Relaxed structures: Li2TaNbO6

Biaxial strain was applied to Li2TaNbO6 in the (100) plane. Positive strain is tensile. Indices refer to the conventional cell of the ordered crystal (C2). The atoms and the rest of the lattice relaxed, so that the only stress is the imposed one.

Li2TaNbO6 (C2), unstable to distortion according to a learned potential, relaxed in PBEsol (VASP):
{"group": "C2", "cell": {"a": 5.039, "b": 9.595, "c": 5.045, "beta": 102.4}, "sites": [["Li", "2b", 0, 0.3398, 0.5], ["Li", "2b", 0, 0.6616, 0.5], ["Nb", "2a", 0, 0.8428, 0], ["O", "4c", 0.1996, 0.9997, 0.2064], ["O", "4c", 0.2456, 0.7935, 0.7644], ["O", "4c", 0.2461, 0.2062, 0.7626], ["Ta", "2a", 0, 0.1569, 0]]}

Li2TaNbO6 (C2), -1% biaxial strain in the (100) plane, relaxed in PBEsol (VASP):
{"group": "C2", "cell": {"a": 5.057, "b": 9.499, "c": 4.994, "beta": 103.0}, "sites": [["Li", "2b", 0, 0.3436, 0.5], ["Li", "2b", 0, 0.6581, 0.5], ["Nb", "2a", 0, 0.8417, 0], ["O", "4c", 0.2019, 0.9996, 0.2104], ["O", "4c", 0.246, 0.7955, 0.7626], ["O", "4c", 0.2466, 0.2043, 0.7611], ["Ta", "2a", 0, 0.1578, 0]]}

Li2TaNbO6 (C2), -0.5% biaxial strain in the (100) plane, relaxed in PBEsol (VASP):
{"group": "C2", "cell": {"a": 5.048, "b": 9.547, "c": 5.02, "beta": 102.72}, "sites": [["Li", "2b", 0, 0.3418, 0.5], ["Li", "2b", 0, 0.6597, 0.5], ["Nb", "2a", 0, 0.8423, 0], ["O", "4c", 0.2009, 0.9997, 0.2084], ["O", "4c", 0.2457, 0.7945, 0.7635], ["O", "4c", 0.2463, 0.2053, 0.7618], ["Ta", "2a", 0, 0.1574, 0]]}

Li2TaNbO6 (C2), +0.5% biaxial strain in the (100) plane, relaxed in PBEsol (VASP):
{"group": "C2", "cell": {"a": 5.031, "b": 9.643, "c": 5.07, "beta": 102.08}, "sites": [["Li", "2b", 0, 0.3379, 0.5], ["Li", "2b", 0, 0.6635, 0.5], ["Nb", "2a", 0, 0.8433, 0], ["O", "4c", 0.1983, 0.9997, 0.2043], ["O", "4c", 0.2454, 0.7926, 0.7653], ["O", "4c", 0.246, 0.2072, 0.7634], ["Ta", "2a", 0, 0.1565, 0]]}

Li2TaNbO6 (C2), +1% biaxial strain in the (100) plane, relaxed in PBEsol (VASP):
{"group": "C2", "cell": {"a": 5.024, "b": 9.691, "c": 5.095, "beta": 101.72}, "sites": [["Li", "2b", 0, 0.3358, 0.5], ["Li", "2b", 0, 0.6655, 0.5], ["Nb", "2a", 0, 0.8437, 0], ["O", "4c", 0.1968, 0.9997, 0.2023], ["O", "4c", 0.2454, 0.7916, 0.7663], ["O", "4c", 0.2459, 0.2081, 0.7642], ["Ta", "2a", 0, 0.1561, 0]]}

Li2TaNbO6 (C2), +1% biaxial strain in the (100) plane, other dimensions held, relaxed in PBEsol (VASP):
{"group": "C2", "cell": {"a": 5.042, "b": 9.691, "c": 5.095, "beta": 102.52}, "sites": [["Li", "2b", 0, 0.3374, 0.5], ["Li", "2b", 0, 0.664, 0.5], ["Nb", "2a", 0, 0.8433, 0], ["O", "4c", 0.1983, 0.9997, 0.2035], ["O", "4c", 0.2426, 0.7916, 0.766], ["O", "4c", 0.2431, 0.2081, 0.764], ["Ta", "2a", 0, 0.1565, 0]]}
